Relaxed structures: MgF2

Films of MgF2 with (110) faces were cut to different thicknesses. Each has the bulk's composition, and bare surfaces. The in-plane lattice was held at the bulk's, and all atoms relaxed.

MgF2 (P42/mnm), relaxed in AM05 (SIESTA):
{"group": "P4_2/mnm", "cell": {"a": 4.685, "c": 3.115}, "sites": [["F", "4f", 0.1956, 0.8044, 0.5], ["Mg", "2a", 0, 0, 0]]}

The (110) surface of MgF2 (P42/mnm), 9.8 Å film, relaxed in HSE06 (our DFT code):
18
Lattice="3.0545 0 0 0 6.5636 0 0 0 22.1399" pbc="T T F"
F 0 0 6.514
Mg 1.527 0 7.638
F 1.527 2.055 7.666
F 1.527 4.509 7.666
Mg 0 3.282 7.866
F 0 0 9.07
F 0 3.282 9.789
Mg 0 0 11.07
F 1.527 1.308 11.07
Mg 1.527 3.282 11.07
F 1.527 5.256 11.07
F 0 3.282 12.351
F 0 0 13.07
Mg 0 3.282 14.274
Mg 1.527 0 14.502
F 1.527 2.055 14.474
F 1.527 4.509 14.474
F 0 0 15.626

The (110) surface of MgF2 (P42/mnm), 9.8 Å film, relaxed in r2SCAN (our DFT code):
18
Lattice="3.0461 0 0 0 6.5365 0 0 0 22.1399" pbc="T T F"
F 0 0 6.524
Mg 1.523 0 7.657
F 1.523 2.039 7.686
F 1.523 4.498 7.686
Mg 0 3.268 7.874
F 0 0 9.079
F 0 3.268 9.792
Mg 0 0 11.07
F 1.523 1.304 11.07
Mg 1.523 3.268 11.07
F 1.523 5.233 11.07
F 0 3.268 12.348
F 0 0 13.061
Mg 0 3.268 14.266
Mg 1.523 0 14.483
F 1.523 2.039 14.453
F 1.523 4.498 14.453
F 0 0 15.615

The (110) surface of MgF2 (P42/mnm), 9.8 Å film, relaxed in r2SCAN+D4 (our DFT code):
18
Lattice="3.0399 0 0 0 6.5202 0 0 0 22.1399" pbc="T T F"
F 0 0 6.529
Mg 1.52 0 7.664
F 1.52 2.032 7.694
F 1.52 4.488 7.694
Mg 0 3.26 7.88
F 0 0 9.083
F 0 3.26 9.795
Mg 0 0 11.07
F 1.52 1.301 11.07
Mg 1.52 3.26 11.07
F 1.52 5.22 11.07
F 0 3.26 12.345
F 0 0 13.057
Mg 0 3.26 14.26
F 1.52 2.032 14.446
F 1.52 4.488 14.446
Mg 1.52 0 14.476
F 0 0 15.611

The (110) surface of MgF2 (P42/mnm), 9.8 Å film, relaxed in AM05 (SIESTA):
18
Lattice="3.1155 0 0 0 6.625 0 0 0 22.1399" pbc="T T F"
F 0 0 6.479
Mg 1.558 0 7.616
F 1.558 2.078 7.632
F 1.558 4.547 7.632
Mg 0 3.313 7.825
F 0 0 9.047
F 0 3.313 9.783
Mg 0 0 11.07
F 1.558 1.314 11.07
Mg 1.558 3.313 11.07
F 1.558 5.311 11.07
F 0 3.313 12.357
F 0 0 13.093
Mg 0 3.313 14.315
Mg 1.558 0 14.524
F 1.558 2.078 14.508
F 1.558 4.547 14.508
F 0 0 15.661

The (110) surface of MgF2 (P42/mnm), 13.1 Å film, relaxed in AM05 (SIESTA):
24
Lattice="3.1155 0 0 0 6.625 0 0 0 25.4201" pbc="T T F"
F 0 0 6.396
Mg 1.558 0 7.526
F 1.558 2.076 7.645
F 1.558 4.549 7.645
Mg 0 3.313 7.882
F 0 0 8.959
F 0 3.313 9.843
Mg 0 0 10.945
F 1.558 1.303 11.028
F 1.558 5.322 11.028
Mg 1.558 3.313 11.164
F 0 3.313 12.432
F 0 0 12.988
Mg 1.558 0 14.256
F 1.558 2.009 14.392
F 1.558 4.616 14.392
Mg 0 3.313 14.475
F 0 0 15.577
F 0 3.313 16.462
Mg 0 0 17.538
F 1.558 1.236 17.775
F 1.558 5.389 17.775
Mg 1.558 3.313 17.894
F 0 3.313 19.025

The (110) surface of MgF2 (P42/mnm), 16.4 Å film, relaxed in HSE06 (our DFT code):
30
Lattice="3.0545 0 0 0 6.5636 0 0 0 28.7003" pbc="T T F"
F 0 0 6.484
Mg 1.527 0 7.604
F 1.527 2.054 7.673
F 1.527 4.51 7.673
Mg 0 3.282 7.892
F 0 0 9.038
F 0 3.282 9.815
Mg 0 0 11.017
F 1.527 1.299 11.061
Mg 1.527 3.282 11.118
F 1.527 5.265 11.061
F 0 3.282 12.376
F 0 0 13.048
Mg 1.527 0 14.35
F 1.527 1.994 14.35
Mg 0 3.282 14.35
F 1.527 4.57 14.35
F 0 0 15.653
F 0 3.282 16.324
F 1.527 1.299 17.639
Mg 1.527 3.282 17.583
F 1.527 5.265 17.639
Mg 0 0 17.683
F 0 3.282 18.886
F 0 0 19.662
Mg 0 3.282 20.808
F 1.527 2.054 21.027
F 1.527 4.51 21.027
Mg 1.527 0 21.096
F 0 0 22.217

The (110) surface of MgF2 (P42/mnm), 16.4 Å film, relaxed in r2SCAN (our DFT code):
30
Lattice="3.0461 0 0 0 6.5365 0 0 0 28.7003" pbc="T T F"
F 0 0 6.509
Mg 1.523 0 7.639
F 1.523 2.038 7.707
F 1.523 4.499 7.707
Mg 0 3.268 7.913
F 0 0 9.062
F 0 3.268 9.831
Mg 0 0 11.034
F 1.523 1.296 11.076
Mg 1.523 3.268 11.129
F 1.523 5.241 11.076
F 0 3.268 12.387
F 0 0 13.049
Mg 1.523 0 14.35
F 1.523 1.982 14.35
Mg 0 3.268 14.35
F 1.523 4.554 14.35
F 0 0 15.651
F 0 3.268 16.313
F 1.523 1.296 17.624
Mg 1.523 3.268 17.571
F 1.523 5.241 17.624
Mg 0 0 17.666
F 0 3.268 18.87
F 0 0 19.638
Mg 0 3.268 20.787
F 1.523 2.038 20.993
F 1.523 4.499 20.993
Mg 1.523 0 21.061
F 0 0 22.191

The (110) surface of MgF2 (P42/mnm), 16.4 Å film, relaxed in r2SCAN+D4 (our DFT code):
30
Lattice="3.0399 0 0 0 6.5202 0 0 0 28.7003" pbc="T T F"
F 0 0 6.521
Mg 1.52 0 7.653
F 1.52 2.032 7.722
F 1.52 4.489 7.722
Mg 0 3.26 7.927
F 0 0 9.073
F 0 3.26 9.841
Mg 0 0 11.041
F 1.52 1.293 11.083
Mg 1.52 3.26 11.137
F 1.52 5.227 11.083
F 0 3.26 12.393
F 0 0 13.051
Mg 1.52 0 14.35
F 1.52 1.976 14.35
Mg 0 3.26 14.35
F 1.52 4.544 14.35
F 0 0 15.649
F 0 3.26 16.307
F 1.52 1.293 17.617
Mg 1.52 3.26 17.564
F 1.52 5.227 17.617
Mg 0 0 17.659
F 0 3.26 18.859
F 0 0 19.627
Mg 0 3.26 20.774
Mg 1.52 0 21.048
F 1.52 2.032 20.978
F 1.52 4.489 20.978
F 0 0 22.179

The (110) surface of MgF2 (P42/mnm), 16.4 Å film, relaxed in AM05 (SIESTA):
30
Lattice="3.1155 0 0 0 6.625 0 0 0 28.7003" pbc="T T F"
F 0 0 6.415
Mg 1.558 0 7.548
F 1.558 2.077 7.609
F 1.558 4.548 7.609
Mg 0 3.313 7.822
F 0 0 8.982
F 0 3.313 9.78
Mg 0 0 10.989
F 1.558 1.305 11.033
F 1.558 5.32 11.033
Mg 1.558 3.313 11.089
F 0 3.313 12.353
F 0 0 13.041
Mg 1.558 0 14.35
F 1.558 2.019 14.35
Mg 0 3.313 14.35
F 1.558 4.606 14.35
F 0 0 15.659
F 0 3.313 16.348
Mg 1.558 3.313 17.612
Mg 0 0 17.712
F 1.558 1.305 17.668
F 1.558 5.32 17.668
F 0 3.313 18.92
F 0 0 19.718
Mg 0 3.313 20.878
F 1.558 2.077 21.092
F 1.558 4.548 21.092
Mg 1.558 0 21.152
F 0 0 22.285
